Computed properties of Pd2GeSi (Pmc21)

This crystal was built from Pt2GeSi (Pmc21; itself made from NiSi by substitution) by replacing Pt by Pd.

Method
The geometry is from PBE (420 eV cutoff) under symmetry constraints. Values from the machine-learned potential PET-MAD-S 1.6 follow a separate relaxation.

Computing times, on virtual CPUs of a shared Intel Xeon (Granite Rapids) server
Method | k-points | One run
PBE | 11×7×7 | 3.8 min on 1 CPU
r2SCAN | 11×7×7 | 2.7 min on 1 CPU
PET-MAD-S 1.6 | n/a | under 1 s on 1 CPU
One run is the wall time to compute the 8-atom cell from scratch, at fixed geometry with those k-points, plus any analysis of its bands, orbitals and charges, which differs between methods.

The density of states is a broadened average over interpolated bands, and can be 20% or more from the value at the Fermi level itself.

Structure
{"space_group": "Pmc21 (No. 26)", "abc_angstrom": [3.545, 6.266, 5.701], "angles": [90, 90, 90], "sites": [["Si", "2a", 0, 0.3277, 0.1845], ["Ge", "2b", 0.5, 0.1735, 0.8211], ["Pd", "2b", 0.5, 0.4442, 0.4945], ["Pd", "2a", 0, 0.0644, 0.4999]]}

Properties
Property | Method and value
Formation energy (eV/atom) | PBE gives −0.478, PET-MAD-S 1.6 gives −0.445
Volume per atom (Å³) | PBE gives 15.83, PET-MAD-S 1.6 gives 15.49
Bulk modulus (GPa) | PET-MAD-S 1.6 gives 133
Density of states within 0.4 eV of E_F (states/eV per atom) | PBE gives 0.29

It has no band gap in PBE.

Stability
At 0 K, PET-MAD-S 1.6 finds no imaginary vibration in a supercell of 16 atoms.